Sn2GeSTe2 (P3m1)

The starting structure is that of Sn2GeTe3 (P-3m1), with 1/3 of the Te replaced by S in one ordered arrangement.

Structure relaxed by PBEsol in the program GPAW. Also run on that structure: the hybrid HSE06 (VASP). Relaxed separately: the machine-learned potential MACE-MPA-0.

Computing times, on virtual CPUs of a shared server
Method | k-points | One run
PBEsol (GPAW) | 7×7×2 | 2.3 min on 2 CPUs
r2SCAN (VASP) | 7×7×2 | not given
HSE06 (VASP) | 4×4×1 | not given
MACE-MPA-0 | n/a | under 1 s on 1 CPU
One run is the wall time to compute the 6-atom cell from scratch, at fixed geometry with those k-points, plus any analysis of its bands, orbitals and charges, which differs between methods.

Spin-orbit coupling is left out of the properties listed below, though the crystal holds Te. The formation energy's elemental references include the S8 molecule.

Band gap (eV): PBEsol gives 0.18, HSE06 gives 0.32
Formation energy (eV/atom): PBEsol gives −0.259, MACE-MPA-0 gives −0.249
Volume per atom (Å³): PBEsol gives 26.80, MACE-MPA-0 gives 29.26
Bulk modulus (GPa): PBEsol gives 44, MACE-MPA-0 gives 25
Shear modulus (GPa): PBEsol gives 28, MACE-MPA-0 gives 11
Debye temperature from elasticity (K): PBEsol gives 234, MACE-MPA-0 gives 148
Highest TO phonon at Γ (cm⁻¹): PBEsol gives 195, MACE-MPA-0 gives 200

The PBEsol gap is so narrow that the bands may be crossed or inverted.

The polar vibrations of monochalcogenides of Ge, Sn or Pb are sensitive to the pseudopotential, the basis and, with a narrow gap or none, the k-mesh. Under one functional, two programs can differ on them by tens of cm⁻¹, and even on whether the cell is stable, so a difference between methods needn't come from the functional. At 0 K, PBEsol finds no imaginary vibration at the zone centre.

Trigonal, P3m1 (No. 156), with a = 4.210 Å, c = 10.476 Å
S 1b (1/3, 2/3, 0.3344)
Ge 1a (0, 0, 0.4858)
Sn 1b (1/3, 2/3, 0.8362), 1c (2/3, 1/3, 0.2078)
Te 1c (2/3, 1/3, 0.6302), 1a (0, 0, 0.0057)

Ge has 3 S at 2.90 and 3 Te at 2.86 Å.